Relaxed structures: SiS2

One point defect at a time was put into SiS2: S vacancy; Si-on-S antisite; S interstitial. The perfect cell has 24 atoms. Its lattice was held, and the atoms relaxed.

A neutral S vacancy in SiS2 (I-42d), 24-atom cell, relaxed in r2SCAN (VASP):
23
Lattice="5.5444 -5.5444 0 -5.5444 -5.5444 0 -5.5444 0 -8.695" pbc="T T T"
Si -5.587 -5.525 -8.694
S -6.405 -9.691 -7.958
S -4.326 -6.842 -7.577
S -6.777 -4.098 -7.634
S -4.237 -1.447 -7.624
Si -5.455 -8.36 -6.581
Si -5.563 -2.722 -6.535
S -4.076 -9.528 -5.454
S -6.93 -7.291 -5.434
S -1.386 -7.035 -5.434
S -4.241 -3.984 -5.415
Si -2.754 -8.266 -4.334
Si -2.862 -2.816 -4.287
S 1.553 -6.842 -3.292
S -1.539 -9.642 -3.235
S -4.08 -6.992 -3.244
S -1.911 -4.147 -2.911
Si 2.814 -5.525 -2.175
Si -3.134 -5.614 -1.892
S -1.261 -1.186 -1.191
S 1.386 -4.353 -1.087
S -1.511 -6.731 -0.983
Si -5.182 -5.614 -0.282

A neutral S interstitial in SiS2 (I-42d), 24-atom cell, relaxed in r2SCAN (VASP):
25
Lattice="5.5444 -5.5444 0 -5.5444 -5.5444 0 -5.5444 0 -8.695" pbc="T T T"
Si -5.509 -0.051 -8.674
S -6.919 -4.132 -7.826
S -1.083 -4.029 -7.745
S -4.283 -6.83 -7.642
S -4.452 -1.493 -7.481
Si -5.419 -8.267 -6.557
Si -5.885 -2.8 -6.515
S -3.231 -4.068 -5.871
S -1.669 -7.029 -5.522
S -4.158 -9.557 -5.434
S -6.648 -7.029 -5.347
S -5.086 -4.068 -4.998
Si -2.431 -2.8 -4.354
Si -2.897 -8.267 -4.312
S 1.68 -7.038 -3.388
S -4.034 -6.83 -3.226
S -1.689 -9.573 -3.124
S -1.397 -4.132 -3.042
Si 2.737 -5.595 -2.195
Si -2.716 -5.546 -2.148
S -1.386 -6.823 -1.087
S 1.352 -4.386 -1.128
S -1.386 -1.202 -1.087
S -4.124 -4.386 -1.046
Si -0.056 -5.546 -0.026

A neutral S interstitial in SiS2 (I-42d), 24-atom cell, relaxed in PBE (VASP):
25
Lattice="5.6396 -5.6396 0 -5.6396 -5.6396 0 -5.6396 0 -8.7171" pbc="T T T"
Si -5.612 -0.05 -8.685
S -7.018 -4.208 -7.863
S -1.094 -4.095 -7.753
S -4.375 -6.949 -7.662
S -4.556 -1.518 -7.495
Si -5.51 -8.408 -6.568
Si -5.994 -2.85 -6.539
S -3.293 -4.103 -5.895
S -1.718 -7.17 -5.561
S -4.23 -9.706 -5.448
S -6.741 -7.17 -5.335
S -5.166 -4.103 -5.001
Si -2.466 -2.85 -4.357
Si -2.949 -8.408 -4.328
S 1.736 -7.158 -3.401
S -4.085 -6.949 -3.234
S -1.726 -9.735 -3.144
S -1.442 -4.208 -3.034
Si 2.793 -5.689 -2.211
Si -2.764 -5.65 -2.145
S 1.368 -4.488 -1.153
S -1.41 -6.933 -1.09
S -1.41 -1.2 -1.09
S -4.188 -4.488 -1.027
Si -0.056 -5.65 -0.035
